Relaxed structures: Hf2TaC3

Films of Hf2TaC3 with (001) faces were cut to different thicknesses. Each has the bulk's composition, and bare surfaces. The in-plane lattice was held at the bulk's, and all atoms relaxed.

Hf2TaC3 (I4/mmm), relaxed in PBEsol (GPAW):
{"group": "I4/mmm", "cell": {"a": 3.222, "c": 13.64}, "sites": [["C", "2a", 0, 0, 0], ["C", "4e", 0, 0, 0.3367], ["Hf", "4e", 0, 0, 0.1663], ["Ta", "2b", 0, 0, 0.5]]}

The (001) surface of Hf2TaC3 (I4/mmm), 6.8 Å film, relaxed in PBEsol (GPAW):
6
Lattice="3.2219 0 0 0 3.2219 0 0 0 17.5292" pbc="T T F"
C 0 0 6.507
Hf 1.611 1.611 6.584
Ta 0 0 8.765
C 1.611 1.611 8.765
Hf 1.611 1.611 10.945
C 0 0 11.022

The (001) surface of Hf2TaC3 (I4/mmm), 13.6 Å film, relaxed in PBEsol (GPAW):
12
Lattice="3.2219 0 0 0 3.2219 0 0 0 24.3399" pbc="T T F"
C 0 0 6.531
Hf 1.611 1.611 6.58
C 1.611 1.611 8.749
Ta 0 0 8.803
C 0 0 10.981
Hf 1.611 1.611 11.037
Hf 0 0 13.303
C 1.611 1.611 13.359
Ta 1.611 1.611 15.537
C 0 0 15.591
Hf 0 0 17.76
C 1.611 1.611 17.809

The (001) surface of Hf2TaC3 (I4/mmm), 20.4 Å film, relaxed in PBEsol (GPAW):
18
Lattice="3.2219 0 0 0 3.2219 0 0 0 31.1506" pbc="T T F"
C 0 0 6.511
Hf 1.611 1.611 6.571
C 1.611 1.611 8.742
Ta 0 0 8.784
C 0 0 10.984
Hf 1.611 1.611 11.02
Hf 0 0 13.3
C 1.611 1.611 13.358
C 0 0 15.575
Ta 1.611 1.611 15.575
C 1.611 1.611 17.793
Hf 0 0 17.851
Hf 1.611 1.611 20.13
C 0 0 20.166
Ta 0 0 22.366
C 1.611 1.611 22.409
C 0 0 24.64
Hf 1.611 1.611 24.579
